Relaxed structures: ScTl2InBr6

One point defect at a time was put into ScTl2InBr6: Tl vacancy (site 2 of 2); Sc-on-Tl antisite (site 2 of 2). The perfect cell has 30 atoms. Its lattice was held, and the atoms relaxed.

ScTl2InBr6 (R3), relaxed in r2SCAN:
{"group": "R3", "cell": {"a": 8.045, "c": 19.305}, "sites": [["Br", "9b", 0.0357, 0.7538, 0.3839], ["Br", "9b", 0.0904, 0.3688, 0.8912], ["In", "3a", 0, 0, 0.7919], ["Sc", "3a", 0, 0, 0.2999], ["Tl", "3a", 0, 0, 0.0038], ["Tl", "3a", 0, 0, 0.5187]]}

ScTl2InBr6 (R3), relaxed in PBEsol:
{"group": "R3", "cell": {"a": 7.86, "c": 19.528}, "sites": [["Br", "9b", 0.0334, 0.749, 0.384], ["Br", "9b", 0.085, 0.3659, 0.8937], ["In", "3a", 0, 0, 0.794], ["Sc", "3a", 0, 0, 0.3014], ["Tl", "3a", 0, 0, 0.5125], ["Tl", "3a", 0, 0, 0.9985]]}

A neutral Tl vacancy (site 2 of 2) in ScTl2InBr6 (R3), 30-atom cell, spin-polarized, relaxed in r2SCAN:
29
Lattice="4.0226 6.9673 0 4.0226 -6.9673 0 0 0 -19.3048" pbc="T T T"
Tl 0 0 -19.291
Br 5.277 -4.044 -18.261
Br 1.904 -2.548 -18.261
Br 4.886 -0.375 -18.261
In 4.023 2.322 -16.789
Tl 4.023 -2.322 -15.654
Br 2.163 0.512 -14.73
Br 6.52 1.617 -14.73
Br 3.385 4.838 -14.73
Sc 0 0 -13.335
Tl 4.023 2.322 -12.265
Br 4.687 -4.8 -11.763
Br 1.545 -1.659 -11.763
Br 5.836 -0.508 -11.763
In 4.023 -2.322 -10.432
Br 3.363 0.163 -8.778
Br 6.222 2.83 -8.778
Br 2.483 3.974 -8.778
Sc 4.023 2.322 -7.337
Tl 4.023 -2.322 -6.462
Br 5.371 0.675 -5.692
Br 1.922 1.978 -5.692
Br 4.775 4.314 -5.692
In 0 0 -4.142
Tl 4.023 2.322 -3.095
Br 3.247 -4.389 -2.077
Br 6.2 -1.961 -2.077
Br 2.621 -0.617 -2.077
Sc 4.023 -2.322 -0.604

A neutral Tl vacancy (site 2 of 2) in ScTl2InBr6 (R3), 30-atom cell, spin-polarized, relaxed in PBEsol:
29
Lattice="3.9298 6.8067 0 3.9298 -6.8067 0 0 0 -19.5284" pbc="T T T"
Br 5.172 -3.976 -18.482
Br 1.831 -2.491 -18.482
Br 4.787 -0.34 -18.482
In 3.93 2.269 -16.927
Tl 3.93 -2.269 -15.967
Br 2.153 0.445 -14.855
Br 6.398 1.642 -14.855
Br 3.239 4.719 -14.855
Sc 0 0 -13.422
Tl 3.93 2.269 -12.68
Br 4.661 -4.723 -11.866
Br 1.439 -1.675 -11.866
Br 5.689 -0.409 -11.866
In 3.93 -2.269 -10.521
Br 3.255 0.12 -8.821
Br 6.128 2.758 -8.821
Br 2.407 3.928 -8.821
Sc 3.93 2.269 -7.418
Tl 3.93 -2.269 -6.622
Br 5.279 0.65 -5.775
Br 1.853 1.91 -5.775
Br 4.657 4.247 -5.775
In 0 0 -4.131
Tl 3.93 2.269 -3.268
Br 3.135 -4.309 -2.058
Br 6.094 -1.937 -2.058
Br 2.56 -0.561 -2.058
Sc 3.93 -2.269 -0.595
Tl 0 0 -0.055

A neutral Sc-on-Tl antisite (site 2 of 2) in ScTl2InBr6 (R3), 30-atom cell, spin-polarized, relaxed in r2SCAN:
30
Lattice="4.0226 6.9673 0 4.0226 -6.9673 0 0 0 -19.3048" pbc="T T T"
Br 5.405 -3.963 -18.465
Br 1.91 -2.699 -18.465
Br 4.752 -0.305 -18.465
In 4.023 2.322 -16.829
Tl 4.023 -2.322 -15.922
Br 2.227 0.467 -14.691
Br 6.528 1.695 -14.691
Br 3.313 4.805 -14.691
Sc 0 0 -13.278
Tl 4.023 2.322 -12.621
Br 4.694 -4.873 -11.617
Br 1.478 -1.628 -11.617
Br 5.896 -0.466 -11.617
Sc 0 0 -9.976
In 4.023 -2.322 -9.871
Br 2.388 0.56 -8.599
Br 6.367 1.788 -8.599
Br 3.313 4.62 -8.599
Sc 4.023 2.322 -7.1
Tl 4.023 -2.322 -6.574
Br 4.911 0.41 -5.418
Br 1.922 2.509 -5.418
Br 5.234 4.048 -5.418
In 0 0 -4.507
Tl 4.023 2.322 -2.802
Br 3.389 -4.477 -2.23
Br 6.205 -1.794 -2.23
Br 2.474 -0.697 -2.23
Sc 4.023 -2.322 -0.814
Tl 0 0 -0.068

A neutral Sc-on-Tl antisite (site 2 of 2) in ScTl2InBr6 (R3), 30-atom cell, spin-polarized, relaxed in PBEsol:
30
Lattice="3.9298 6.8067 0 3.9298 -6.8067 0 0 0 -19.5284" pbc="T T T"
Br 5.267 -3.917 -18.644
Br 1.833 -2.603 -18.644
Br 4.689 -0.286 -18.644
In 3.93 2.269 -16.959
Tl 3.93 -2.269 -16.18
Br 2.212 0.424 -14.809
Br 6.387 1.704 -14.809
Br 3.191 4.679 -14.809
Sc 0 0 -13.403
Tl 3.93 2.269 -12.809
Br 4.608 -4.774 -11.726
Br 1.421 -1.604 -11.726
Br 5.76 -0.429 -11.726
Sc 0 0 -10.078
In 3.93 -2.269 -10.035
Br 2.355 0.544 -8.716
Br 6.211 1.767 -8.716
Br 3.223 4.496 -8.716
Sc 3.93 2.269 -7.236
Tl 3.93 -2.269 -6.797
Br 4.846 0.393 -5.563
Br 1.847 2.413 -5.563
Br 5.096 4 -5.563
In 0 0 -4.358
Tl 3.93 2.269 -3.03
Br 3.258 -4.379 -2.197
Br 6.093 -1.796 -2.197
Br 2.439 -0.632 -2.197
Sc 3.93 -2.269 -0.758
Tl 0 0 -0.101
